Relaxed structures from a DFT study of interstitial Ag in HfO2 (P21/c)

They can include metastable forms and reference structures, such as a clean host or a free molecule. Learned potentials proposed many of the starting structures, and made any amorphous part.

A periodic cell (AgHf24O48, charge +1), relaxed in r2SCAN:
73
Lattice="5.9776 -5.1817 -5.2301 5.9776 5.1817 -5.2301 3.3847 0 10.4407" pbc="T T T"
O 8.461 0.858 -7.029
Hf 10.154 -0.217 -6.714
Hf 7.285 -2.778 -6.311
Hf 7.316 2.385 -6.323
O 9.022 -1.74 -5.999
O 10.863 1.247 -5.324
O 6.222 -1.22 -5.154
O 11.332 -1.248 -5.081
O 6.211 3.928 -5.084
O 8.087 1.707 -4.471
O 7.853 -3.224 -4.256
Hf 9.814 2.743 -4.154
Hf 9.764 -2.266 -4.082
Hf 6.906 0.243 -3.749
Hf 12.021 0.218 -3.69
Hf 6.697 -4.998 -3.585
O 8.646 -0.767 -3.424
O 5.337 1.329 -2.775
O 5.236 -3.839 -2.685
O 10.445 1.341 -2.721
O 5.868 -1.372 -2.573
O 10.909 -1.318 -2.479
O 5.737 3.847 -2.453
O 7.607 -4.346 -1.798
O 2.557 0.892 -1.809
O 7.623 0.893 -1.819
O 12.742 0.87 -1.802
Hf 4.353 -0.252 -1.707
Hf 9.341 -0.185 -1.502
Hf 14.449 -0.222 -1.524
Hf 6.473 -2.81 -1.077
Hf 6.479 2.387 -1.07
O 3.103 -1.74 -0.858
O 8.188 -1.729 -0.829
O 8.153 3.487 -0.739
O 4.949 1.237 -0.161
O 9.991 1.272 -0.117
O 5.418 -1.284 0.076
O 10.481 -1.25 0.116
Ag 3.093 0.267 0.489
O 7.205 -3.46 0.806
O 7.203 1.728 0.816
O 12.304 1.732 0.791
Hf 8.922 -2.374 1.082
Hf 8.918 2.811 1.105
Hf 6.047 0.208 1.515
Hf 11.133 0.222 1.51
O 7.75 -0.86 1.786
O 12.845 -0.861 1.802
O 7.742 4.31 1.828
O 2.456 -1.1 1.97
O 9.567 -3.843 2.507
O 9.561 1.339 2.491
O 4.425 1.352 2.477
O 4.912 -1.318 2.705
O 10.053 -1.337 2.718
O 10.062 3.861 2.731
O 6.743 0.866 3.41
Hf 3.36 -0.242 3.735
Hf 8.478 -0.196 3.681
Hf 5.591 -2.798 4.134
Hf 5.574 2.372 4.135
O 7.313 -1.731 4.38
O 7.292 3.453 4.412
O 9.108 -3.936 5.117
O 4.007 1.25 5.115
O 9.129 1.279 5.085
O 4.509 -1.251 5.34
O 6.311 1.72 6.023
Hf 8.059 -2.387 6.252
Hf 8.012 2.8 6.292
Hf 5.139 0.221 6.752
O 6.889 -0.864 6.964

A periodic cell (AgHf24O48, charge +3), relaxed in r2SCAN:
73
Lattice="5.9776 -5.1817 -5.2301 5.9776 5.1817 -5.2301 3.3847 0 10.4407" pbc="T T T"
O 8.432 0.839 -7.066
Hf 10.142 -0.223 -6.84
O 9.056 -1.768 -6.084
O 10.699 1.208 -5.3
O 11.44 -1.21 -5.239
O 6.183 3.893 -5.168
O 6.237 -1.277 -5.123
O 8.124 -3.491 -4.415
Hf 10.059 -2.392 -4.379
O 7.974 1.717 -4.432
Hf 9.648 2.814 -4.114
Hf 6.774 0.247 -3.763
Hf 11.998 0.221 -3.699
O 8.607 -0.892 -3.518
O 5.28 1.331 -2.782
O 5.263 -3.857 -2.715
Ag 8.081 -2.59 -2.655
O 10.388 1.342 -2.729
O 10.898 -1.326 -2.593
O 5.774 3.838 -2.579
O 5.733 -1.346 -2.496
O 7.635 0.841 -1.88
O 7.556 -4.289 -1.792
O 2.447 0.869 -1.792
O 12.71 0.866 -1.832
Hf 4.144 -0.208 -1.572
Hf 14.431 -0.22 -1.572
Hf 9.405 -0.096 -1.548
Hf 6.513 2.367 -1.193
Hf 6.102 -2.795 -0.93
O 8.037 -1.692 -0.893
O 8.187 3.465 -0.876
O 3.028 -1.757 -0.83
O 4.925 1.253 -0.211
O 9.979 1.288 -0.142
O 10.396 -1.247 0.031
O 5.259 -1.256 0.132
O 7.108 -3.418 0.774
O 12.277 1.734 0.778
O 7.157 1.756 0.752
Hf 8.898 -2.409 1.058
Hf 8.888 2.818 1.06
Hf 0.779 0.096 1.469
Hf 6.041 0.207 1.493
Hf 11.094 0.219 1.473
O 7.736 -0.87 1.714
O 12.814 -0.867 1.733
O 2.548 -0.842 1.801
O 7.73 4.341 1.758
O 4.452 1.344 2.418
O 9.524 1.333 2.447
O 9.519 -3.836 2.457
O 4.906 -1.332 2.702
O 10.029 -1.347 2.674
O 10.023 3.848 2.685
O 6.731 0.844 3.374
Hf 8.458 -0.213 3.644
Hf 3.412 -0.249 3.684
Hf 5.595 -2.781 4.118
Hf 10.648 -2.772 4.072
Hf 5.574 2.374 4.08
Hf 10.659 2.362 4.071
O 7.316 -1.733 4.377
O 7.271 3.446 4.353
O 3.947 1.277 5.043
O 9.152 -3.936 5.099
O 9.076 1.237 5.055
O 4.494 -1.237 5.307
O 6.253 1.732 5.985
Hf 7.973 2.781 6.244
Hf 7.997 -2.375 6.28
Hf 5.113 0.211 6.719
O 6.839 -0.846 6.989

A periodic cell (AgHf24O48, charge -1), relaxed in r2SCAN:
73
Lattice="5.9776 -5.1817 -5.2301 5.9776 5.1817 -5.2301 3.3847 0 10.4407" pbc="T T T"
O 8.428 0.85 -7.009
Hf 10.185 -0.21 -6.76
Hf 7.332 -2.867 -6.33
Hf 7.293 2.417 -6.346
O 9.004 -1.748 -6.009
O 10.798 1.235 -5.302
O 11.386 -1.26 -5.164
O 6.168 -1.12 -5.14
O 6.194 3.984 -5.144
O 7.988 1.841 -4.432
Hf 9.906 -2.483 -4.276
Hf 9.766 2.829 -4.115
Hf 6.848 0.371 -3.754
Hf 11.974 0.219 -3.711
O 8.79 -0.578 -3.577
Ag 7.509 -2.272 -3.366
O 5.309 1.398 -2.785
O 5.134 -3.889 -2.665
O 10.439 1.371 -2.708
O 10.918 -1.358 -2.551
O 5.772 3.865 -2.528
O 5.631 -1.246 -2.413
O 2.549 1.035 -2.084
O 7.623 0.872 -1.844
O 12.727 0.867 -1.827
O 7.54 -4.473 -1.662
Hf 9.355 -0.189 -1.569
Hf 14.458 -0.19 -1.564
Hf 4.094 -0.148 -1.498
Hf 6.489 2.408 -1.154
Hf 6.37 -2.834 -1.058
O 3.027 -1.702 -0.803
O 8.132 -1.695 -0.839
O 8.217 3.394 -0.811
O 5.009 1.271 -0.187
O 9.99 1.247 -0.129
O 10.47 -1.257 0.075
O 5.324 -1.264 0.155
O 2.499 1.069 0.319
O 7.157 -3.431 0.818
O 7.201 1.73 0.802
O 12.299 1.711 0.798
Hf 8.905 -2.374 1.05
Hf 8.901 2.807 1.076
Hf 6.047 0.192 1.498
Hf 11.111 0.21 1.512
Hf 0.963 0.287 1.54
O 7.749 -0.872 1.784
O 12.79 -0.898 1.807
O 7.728 4.327 1.766
O 2.59 -0.95 1.905
O 9.526 -3.863 2.437
O 4.456 1.296 2.447
O 9.545 1.337 2.468
O 10.038 -1.355 2.699
O 4.961 -1.33 2.732
O 10.043 3.868 2.691
O 6.764 0.868 3.38
Hf 3.355 -0.242 3.701
Hf 8.48 -0.209 3.678
Hf 5.596 -2.799 4.14
Hf 5.591 2.377 4.08
O 7.301 -1.719 4.41
O 7.28 3.498 4.367
O 9.128 -3.883 5.065
O 4.001 1.278 5.058
O 9.105 1.335 5.05
O 4.497 -1.261 5.31
O 6.349 1.716 5.905
Hf 8.046 -2.371 6.334
Hf 8.034 2.862 6.263
Hf 5.148 0.247 6.649
O 6.805 -0.883 7.012

A periodic cell (AgHf24O48, charge -3), relaxed in r2SCAN:
73
Lattice="5.9776 -5.1817 -5.2301 5.9776 5.1817 -5.2301 3.3847 0 10.4407" pbc="T T T"
O 8.367 0.766 -6.967
Hf 10.196 -0.206 -6.735
Hf 7.268 2.364 -6.303
Hf 7.427 -2.895 -6.217
O 9.115 -1.774 -5.985
O 10.776 1.257 -5.267
O 6.196 -1.184 -5.155
O 11.492 -1.159 -5.204
O 6.111 3.862 -5.123
O 7.954 1.796 -4.366
Hf 10.091 -2.342 -4.184
Hf 9.736 2.794 -4.111
Hf 4.698 -2.356 -4.034
Hf 6.839 0.224 -3.678
Hf 12.014 0.298 -3.717
O 8.771 -0.625 -3.501
Ag 7.657 -2.569 -3.432
O 5.354 1.402 -2.771
O 10.435 1.38 -2.684
O 5.018 -3.868 -2.626
O 10.973 -1.296 -2.54
O 5.761 3.863 -2.538
O 5.504 -1.148 -2.347
O 2.73 1.399 -2.338
O 7.612 0.836 -1.78
O 12.742 0.927 -1.829
O 7.468 -4.455 -1.681
Hf 9.346 -0.191 -1.541
Hf 14.465 -0.187 -1.521
Hf 3.847 -0.082 -1.463
Hf 6.455 2.38 -1.172
Hf 6.282 -2.747 -1.133
O 8.146 -1.722 -0.872
O 3.065 -1.869 -0.826
O 8.199 3.385 -0.849
O 2.054 0.452 -0.304
O 4.907 1.294 -0.161
O 9.972 1.257 -0.115
O 10.466 -1.255 0.076
O 5.291 -1.259 0.2
O 7.159 -3.397 0.793
O 7.163 1.743 0.776
O 12.258 1.731 0.837
Hf 8.9 -2.376 1.046
Hf 8.883 2.818 1.079
Hf 0.884 0.199 1.472
Hf 6.022 0.183 1.488
Hf 11.109 0.204 1.533
O 7.732 -0.881 1.766
O 12.781 -0.914 1.797
O 7.731 4.342 1.772
O 2.606 -0.887 1.853
O 9.53 -3.897 2.454
O 4.484 1.336 2.45
O 9.527 1.338 2.466
O 10.011 -1.38 2.693
O 10.025 3.849 2.73
O 4.935 -1.308 2.767
O 6.8 0.888 3.309
Hf 3.275 -0.202 3.68
Hf 8.489 -0.244 3.685
Hf 5.607 2.358 4.046
Hf 5.584 -2.773 4.181
O 7.24 3.517 4.369
O 7.256 -1.658 4.469
O 3.978 1.299 5.046
O 8.977 -3.902 5.12
O 9.086 1.253 5.067
O 4.44 -1.235 5.331
O 6.383 1.6 5.742
Hf 7.977 2.783 6.295
Hf 5.117 0.29 6.653
O 6.693 -0.881 7.087

A periodic cell (AgHf24O48, charge -3, atomic moments summing to 1.6 μB), relaxed in r2SCAN:
73
Lattice="5.9776 -5.1817 -5.2301 5.9776 5.1817 -5.2301 3.3847 0 10.4407" pbc="T T T"
O 8.415 0.776 -7.07
Hf 10.168 -0.187 -6.735
Hf 7.314 2.347 -6.356
Hf 7.309 -2.835 -6.282
O 9.03 -1.724 -6.045
O 10.855 1.269 -5.333
O 6.204 -1.234 -5.185
O 11.357 -1.186 -5.107
O 6.187 3.825 -5.125
O 8.077 1.613 -4.576
O 7.875 -3.144 -4.303
Hf 9.805 -2.264 -4.16
Hf 9.684 2.868 -4.195
Hf 6.883 0.209 -3.782
Hf 11.989 0.263 -3.699
O 8.671 -0.763 -3.458
O 8.139 3.522 -2.905
O 5.374 1.321 -2.841
O 5.203 -3.839 -2.696
O 10.442 1.375 -2.729
O 5.868 -1.357 -2.595
O 10.933 -1.262 -2.493
O 5.633 3.834 -2.468
O 2.579 0.935 -1.901
O 7.564 -4.361 -1.803
O 7.645 0.855 -1.846
O 12.748 0.903 -1.803
Hf 4.306 -0.213 -1.592
Hf 9.348 -0.199 -1.545
Hf 14.453 -0.215 -1.511
Hf 6.628 2.465 -1.191
Hf 6.425 -2.803 -1.126
O 3.14 -1.909 -1.016
O 8.217 -1.766 -0.878
O 8.131 3.647 -0.541
O 5.087 1.385 -0.277
O 9.975 1.262 -0.137
O 5.544 -1.299 0.009
O 10.478 -1.263 0.089
Ag 3.122 0.23 0.705
O 7.219 -3.481 0.78
O 7.261 1.713 0.777
O 12.279 1.73 0.797
Hf 8.909 -2.394 1.046
Hf 8.907 2.843 1.133
Hf 5.96 0.23 1.429
Hf 11.122 0.203 1.485
Hf 0.785 0.101 1.612
O 7.727 -0.882 1.742
O 12.809 -0.875 1.753
O 7.702 4.301 1.901
O 9.557 -3.873 2.482
O 9.557 1.325 2.474
O 4.51 1.486 2.511
O 10.03 -1.373 2.688
O 4.943 -1.309 2.711
O 10.062 3.865 2.722
O 6.759 0.87 3.366
Hf 3.29 -0.249 3.589
Hf 8.45 -0.232 3.637
Hf 5.556 -2.78 4.121
Hf 5.575 2.369 4.105
O 7.296 -1.733 4.377
O 7.274 3.469 4.408
O 9.088 1.231 5.037
O 9.049 -3.927 5.116
O 4.008 1.231 5.088
O 4.546 -1.289 5.343
O 6.314 1.707 5.974
Hf 8.055 -2.387 6.279
Hf 8.018 2.785 6.288
Hf 5.157 0.211 6.716
O 6.897 -0.848 6.955

A periodic cell (AgHf24O48, charge -2, atomic moments summing to 0.7 μB), relaxed in r2SCAN:
73
Lattice="5.9776 -5.1817 -5.2301 5.9776 5.1817 -5.2301 3.3847 0 10.4407" pbc="T T T"
O 8.413 0.766 -7.052
Hf 10.163 -0.203 -6.732
Hf 7.313 2.343 -6.36
Hf 7.294 -2.833 -6.28
O 9.026 -1.742 -6.027
O 10.869 1.257 -5.352
O 6.206 -1.233 -5.181
O 11.34 -1.205 -5.098
O 6.167 3.835 -5.119
O 8.07 1.661 -4.556
O 7.844 -3.152 -4.26
Hf 9.791 -2.244 -4.124
Hf 6.884 0.228 -3.783
Hf 11.989 0.264 -3.705
O 8.662 -0.746 -3.458
O 8.201 3.69 -2.991
O 5.355 1.309 -2.824
O 5.248 -3.862 -2.712
O 10.447 1.388 -2.741
O 5.859 -1.364 -2.594
O 10.922 -1.259 -2.491
O 5.656 3.833 -2.467
O 7.636 -4.352 -1.858
O 2.583 0.926 -1.889
O 7.648 0.891 -1.859
O 12.747 0.901 -1.814
Hf 4.295 -0.253 -1.614
Hf 9.345 -0.182 -1.541
Hf 14.447 -0.221 -1.519
Hf 6.565 2.43 -1.152
Hf 6.454 -2.82 -1.134
O 3.156 -1.925 -1.042
O 8.217 -1.751 -0.878
O 8.123 3.602 -0.584
O 5.06 1.338 -0.255
O 9.978 1.265 -0.136
O 5.541 -1.316 0.001
O 10.477 -1.26 0.096
Ag 3.133 0.312 0.66
O 7.231 -3.495 0.754
O 7.242 1.703 0.784
O 12.277 1.731 0.804
Hf 3.737 -2.29 1.013
Hf 8.912 -2.389 1.051
Hf 8.895 2.829 1.129
Hf 5.964 0.212 1.45
Hf 11.122 0.199 1.491
Hf 0.784 0.099 1.595
O 7.719 -0.894 1.755
O 12.818 -0.875 1.762
O 7.703 4.299 1.88
O 9.556 -3.869 2.49
O 9.557 1.323 2.473
O 4.495 1.474 2.523
O 10.03 -1.377 2.695
O 4.943 -1.306 2.719
O 10.06 3.862 2.721
O 6.752 0.866 3.374
Hf 8.451 -0.231 3.643
Hf 3.337 -0.275 3.657
Hf 5.567 -2.792 4.122
Hf 5.574 2.374 4.112
O 7.296 -1.734 4.385
O 7.27 3.466 4.404
O 9.091 1.236 5.045
O 9.04 -3.934 5.113
O 4.008 1.232 5.1
O 4.521 -1.278 5.335
O 6.309 1.707 5.978
Hf 8.058 -2.393 6.275
Hf 8.009 2.778 6.288
Hf 5.151 0.216 6.725
O 6.894 -0.848 6.949

A periodic cell (AgHf24O48, atomic moments summing to 0.8 μB), relaxed in r2SCAN:
73
Lattice="5.9776 -5.1817 -5.2301 5.9776 5.1817 -5.2301 3.3847 0 10.4407" pbc="T T T"
O 8.434 0.858 -7.022
Hf 10.181 -0.203 -6.772
Hf 7.32 -2.841 -6.383
Hf 7.295 2.41 -6.351
O 9.036 -1.751 -6.061
O 10.788 1.234 -5.296
O 11.413 -1.249 -5.179
O 6.239 -1.206 -5.138
O 6.197 3.959 -5.138
O 7.995 1.824 -4.431
Hf 9.951 -2.416 -4.289
Hf 9.751 2.834 -4.122
Hf 6.867 0.329 -3.768
Hf 11.983 0.225 -3.702
O 8.796 -0.646 -3.599
Ag 7.55 -2.341 -3.228
O 5.315 1.369 -2.788
O 5.15 -3.893 -2.687
O 10.431 1.369 -2.712
O 5.644 -1.274 -2.457
O 10.935 -1.343 -2.548
O 5.777 3.848 -2.537
O 2.522 0.934 -1.966
O 7.628 0.847 -1.862
O 12.73 0.872 -1.822
O 7.546 -4.425 -1.71
Hf 9.372 -0.188 -1.56
Hf 14.451 -0.199 -1.559
Hf 4.16 -0.19 -1.546
Hf 6.494 2.38 -1.161
Hf 6.345 -2.82 -1.002
O 3.028 -1.692 -0.806
O 8.135 -1.69 -0.826
O 8.208 3.406 -0.84
O 4.959 1.265 -0.192
O 9.987 1.252 -0.139
O 5.327 -1.256 0.14
O 10.475 -1.251 0.067
O 2.333 1.404 0.528
O 7.166 -3.436 0.824
O 7.189 1.73 0.78
O 12.292 1.72 0.785
Hf 8.91 -2.365 1.043
Hf 8.898 2.81 1.066
Hf 6.04 0.202 1.506
Hf 11.115 0.22 1.5
Hf 0.875 0.215 1.552
O 2.588 -0.896 1.848
O 7.742 -0.869 1.785
O 12.809 -0.881 1.783
O 7.732 4.328 1.772
O 9.54 -3.845 2.448
O 4.459 1.328 2.443
O 9.543 1.342 2.46
O 4.94 -1.322 2.721
O 10.044 -1.342 2.684
O 10.039 3.866 2.694
O 6.764 0.866 3.388
Hf 3.348 -0.221 3.687
Hf 8.482 -0.214 3.673
Hf 5.587 -2.791 4.13
Hf 5.588 2.374 4.09
O 7.315 -1.722 4.401
O 7.291 3.475 4.37
O 9.151 -3.89 5.082
O 3.997 1.274 5.061
O 9.115 1.29 5.056
O 4.492 -1.257 5.31
O 6.322 1.724 5.953
Hf 8.032 -2.379 6.311
Hf 8.019 2.834 6.266
Hf 5.141 0.226 6.675
O 6.82 -0.876 6.987

A periodic cell (AgHf24O48, charge +2, atomic moments summing to 0.9 μB), relaxed in r2SCAN:
73
Lattice="5.9776 -5.1817 -5.2301 5.9776 5.1817 -5.2301 3.3847 0 10.4407" pbc="T T T"
O 8.439 0.844 -7.063
Hf 10.157 -0.218 -6.837
Hf 7.279 2.371 -6.367
O 9.054 -1.767 -6.117
O 10.713 1.214 -5.304
O 11.427 -1.216 -5.235
O 6.19 3.91 -5.162
O 6.236 -1.279 -5.129
O 8.128 -3.536 -4.503
Hf 10.001 -2.388 -4.374
O 7.97 1.751 -4.436
Hf 9.667 2.818 -4.119
Hf 6.816 0.234 -3.769
Hf 11.982 0.216 -3.702
O 8.661 -0.803 -3.571
O 5.287 1.327 -2.788
O 5.258 -3.851 -2.723
Ag 8.08 -2.59 -2.655
O 10.391 1.349 -2.728
O 10.904 -1.332 -2.586
O 5.771 3.831 -2.581
O 5.741 -1.344 -2.5
O 7.627 0.844 -1.881
O 2.461 0.866 -1.834
O 12.701 0.858 -1.824
O 7.502 -4.378 -1.74
Hf 4.159 -0.209 -1.579
Hf 14.428 -0.216 -1.572
Hf 9.38 -0.133 -1.563
Hf 6.496 2.363 -1.19
Hf 6.161 -2.795 -0.935
O 8.191 3.43 -0.873
O 3.031 -1.747 -0.837
O 8.034 -1.647 -0.806
O 4.917 1.252 -0.211
O 9.972 1.271 -0.146
O 10.419 -1.25 0.037
O 5.269 -1.254 0.132
O 7.11 -3.418 0.807
O 7.154 1.745 0.758
O 12.268 1.74 0.781
Hf 8.89 -2.385 1.057
Hf 8.883 2.809 1.058
Hf 0.805 0.132 1.484
Hf 6.026 0.208 1.501
Hf 11.096 0.215 1.473
O 12.823 -0.858 1.725
O 7.724 -0.868 1.756
O 2.558 -0.846 1.802
O 7.723 4.335 1.755
O 4.444 1.342 2.42
O 9.526 1.333 2.449
O 9.518 -3.84 2.458
O 4.897 -1.328 2.709
O 10.03 -1.343 2.674
O 10.021 3.847 2.684
O 6.73 0.85 3.383
Hf 3.369 -0.235 3.69
Hf 8.458 -0.217 3.652
Hf 5.58 -2.784 4.117
Hf 10.657 -2.798 4.075
Hf 5.566 2.376 4.081
O 7.306 -1.733 4.38
O 7.278 3.442 4.351
O 3.949 1.277 5.049
O 9.128 -3.933 5.095
O 9.087 1.24 5.055
O 4.481 -1.241 5.307
O 6.263 1.732 5.983
Hf 7.989 2.784 6.245
Hf 8.003 -2.377 6.281
Hf 5.112 0.216 6.709
O 6.839 -0.851 6.979

A periodic cell (AgHf24O48, charge -2, atomic moments summing to 0.8 μB), relaxed in r2SCAN:
73
Lattice="5.9776 -5.1817 -5.2301 5.9776 5.1817 -5.2301 3.3847 0 10.4407" pbc="T T T"
O 8.385 0.786 -6.981
Hf 10.186 -0.209 -6.753
Hf 7.274 2.376 -6.317
Hf 7.398 -2.914 -6.245
O 9.078 -1.765 -5.967
O 10.784 1.25 -5.28
O 11.465 -1.175 -5.195
O 6.171 -1.179 -5.131
O 6.115 3.875 -5.128
O 7.962 1.807 -4.38
Hf 10.061 -2.328 -4.191
Hf 4.658 -2.361 -4.059
Hf 9.748 2.8 -4.118
Hf 6.832 0.27 -3.706
Hf 12.01 0.29 -3.71
O 8.758 -0.628 -3.501
Ag 7.616 -2.533 -3.438
O 5.343 1.386 -2.773
O 5.087 -3.876 -2.651
O 10.429 1.38 -2.69
O 10.962 -1.297 -2.545
O 5.753 3.851 -2.538
O 5.583 -1.202 -2.399
O 2.721 1.366 -2.322
O 7.612 0.846 -1.796
O 12.735 0.92 -1.826
O 7.489 -4.467 -1.672
Hf 9.341 -0.186 -1.539
Hf 14.451 -0.192 -1.525
Hf 3.882 -0.088 -1.462
Hf 6.458 2.379 -1.164
Hf 6.309 -2.774 -1.1
O 8.144 -1.722 -0.867
O 3.068 -1.853 -0.832
O 8.197 3.382 -0.835
O 2.134 0.501 -0.227
O 4.91 1.305 -0.158
O 9.969 1.255 -0.114
O 10.463 -1.258 0.077
O 5.298 -1.253 0.178
O 7.158 -3.396 0.805
O 7.16 1.745 0.782
O 12.257 1.729 0.831
Hf 8.901 -2.369 1.056
Hf 8.881 2.814 1.084
Hf 0.901 0.168 1.476
Hf 6.015 0.191 1.49
Hf 11.098 0.201 1.53
O 7.726 -0.875 1.766
O 12.775 -0.918 1.802
O 7.731 4.345 1.773
O 2.602 -0.908 1.874
O 9.544 -3.886 2.471
O 4.448 1.342 2.451
O 9.527 1.342 2.47
O 10.006 -1.366 2.696
O 10.032 3.863 2.732
O 4.933 -1.308 2.756
O 6.781 0.888 3.313
Hf 3.29 -0.22 3.704
Hf 8.475 -0.236 3.682
Hf 5.592 2.36 4.052
Hf 5.573 -2.777 4.17
O 7.236 3.513 4.372
O 7.249 -1.664 4.463
O 9 -3.9 5.109
O 3.976 1.292 5.061
O 9.093 1.264 5.064
O 4.449 -1.243 5.332
O 6.381 1.603 5.75
Hf 7.973 2.786 6.285
Hf 5.12 0.283 6.654
O 6.719 -0.883 7.087

A periodic cell (AgHf24O48, charge -3), relaxed in r2SCAN:
73
Lattice="5.9776 -5.1817 -5.2301 5.9776 5.1817 -5.2301 3.3847 0 10.4407" pbc="T T T"
O 8.397 0.737 -7.027
Hf 10.157 -0.221 -6.714
Hf 7.321 2.347 -6.364
Hf 7.31 -2.933 -6.207
O 9.029 -1.77 -5.999
O 10.868 1.25 -5.338
O 6.204 -1.246 -5.177
O 11.346 -1.209 -5.088
O 6.146 3.791 -5.106
O 8.076 1.674 -4.556
O 7.823 -3.117 -4.168
Hf 9.79 -2.258 -4.111
Hf 6.89 0.223 -3.798
Hf 12.001 0.264 -3.691
O 8.679 -0.729 -3.463
O 8.21 3.707 -3.011
O 5.382 1.313 -2.835
O 5.233 -3.858 -2.688
O 10.449 1.392 -2.74
O 5.858 -1.354 -2.591
O 10.927 -1.252 -2.49
O 5.654 3.836 -2.462
O 2.67 1.012 -2.021
O 7.656 0.894 -1.862
O 7.614 -4.362 -1.847
O 12.756 0.908 -1.813
Hf 4.273 -0.232 -1.637
Hf 9.346 -0.183 -1.541
Hf 14.497 -0.211 -1.501
Hf 6.568 2.427 -1.155
Hf 6.447 -2.821 -1.132
O 3.188 -1.95 -1.081
O 8.215 -1.749 -0.879
O 8.126 3.597 -0.598
O 5.066 1.338 -0.256
O 9.97 1.258 -0.138
O 5.536 -1.315 0.004
O 10.48 -1.261 0.096
Ag 3.08 0.309 0.615
O 7.233 -3.494 0.756
O 7.242 1.708 0.783
O 12.247 1.74 0.828
Hf 3.749 -2.28 1.005
Hf 8.918 -2.388 1.059
Hf 8.898 2.835 1.123
Hf 5.943 0.212 1.45
Hf 11.11 0.187 1.504
Hf 0.766 0.126 1.558
O 7.711 -0.897 1.747
O 12.807 -0.886 1.782
O 7.719 4.301 1.887
O 9.556 -3.885 2.503
O 9.562 1.329 2.471
O 4.501 1.484 2.542
O 10.013 -1.393 2.688
O 4.958 -1.314 2.716
O 10.088 3.862 2.715
O 6.768 0.873 3.354
Hf 3.33 -0.264 3.624
Hf 8.462 -0.253 3.64
Hf 5.568 -2.797 4.131
Hf 5.595 2.376 4.103
O 7.283 -1.726 4.39
O 7.269 3.488 4.407
O 9.104 1.218 5.036
O 4.004 1.243 5.102
O 8.93 -3.914 5.167
O 4.516 -1.274 5.32
O 6.33 1.689 5.922
Hf 8.046 -2.385 6.294
Hf 8.002 2.778 6.293
Hf 5.149 0.23 6.707
O 6.884 -0.839 6.931

A periodic cell (AgHf24O48, charge -3), relaxed in r2SCAN:
73
Lattice="5.9776 -5.1817 -5.2301 5.9776 5.1817 -5.2301 3.3847 0 10.4407" pbc="T T T"
O 8.514 0.877 -7.025
Hf 10.205 -0.205 -6.747
Hf 7.308 -2.824 -6.323
Hf 7.347 2.415 -6.338
O 9.035 -1.722 -6.058
O 10.849 1.273 -5.357
O 6.265 -1.233 -5.153
O 11.347 -1.254 -5.119
O 6.257 3.94 -5.066
O 8.082 1.743 -4.467
O 8.062 -3.462 -4.422
Hf 9.795 -2.394 -4.159
Hf 9.796 2.838 -4.138
Hf 6.901 0.237 -3.776
Hf 11.973 0.228 -3.713
O 8.575 -0.901 -3.475
O 5.296 1.319 -2.786
O 10.39 1.302 -2.773
O 5.322 -3.824 -2.718
O 5.793 -1.313 -2.522
O 10.873 -1.338 -2.542
O 5.788 3.862 -2.508
O 7.666 0.914 -1.99
O 7.628 -4.284 -1.776
O 2.474 0.847 -1.8
O 12.654 0.796 -1.798
Hf 9.337 -0.24 -1.567
Hf 4.222 -0.19 -1.549
Hf 14.439 -0.188 -1.488
Hf 6.437 2.337 -1.192
Hf 6.449 -2.778 -1.077
Hf 11.522 2.305 -1.069
O 3.076 -1.693 -0.812
O 8.124 -1.669 -0.807
O 8.052 3.483 -0.789
O 9.988 1.172 -0.157
O 4.818 1.313 -0.179
O 10.478 -1.282 0.056
O 5.365 -1.205 0.109
O 7.249 1.434 0.413
O 12.309 1.724 0.803
O 7.119 -3.379 0.852
Hf 8.931 -2.372 1.096
Hf 8.634 2.688 1.175
Hf 11.157 0.185 1.454
Hf 0.931 0.221 1.571
Hf 6.104 0.266 1.62
O 7.827 -0.787 1.811
O 12.907 -0.793 1.806
O 7.707 4.368 1.807
O 2.621 -0.878 1.85
O 9.717 1.353 2.421
O 4.441 1.323 2.48
O 9.478 -3.833 2.559
O 10.202 -1.377 2.638
O 4.913 -1.439 2.691
O 7.173 1.807 2.732
O 9.978 3.871 2.822
Hf 8.71 -0.128 3.589
Hf 3.419 -0.239 3.801
Hf 5.666 2.346 4.121
O 7.478 -2.007 4.318
Ag 6.308 -0.157 4.445
O 7.271 3.585 4.532
O 9.154 1.321 5.053
O 9.154 -3.944 5.152
O 3.783 1.296 5.192
O 4.235 -1.427 5.513
O 6.243 1.867 6.141
Hf 8.051 -2.378 6.28
Hf 8.018 2.839 6.306
Hf 5.015 0.192 6.735
O 6.838 -0.877 7.003
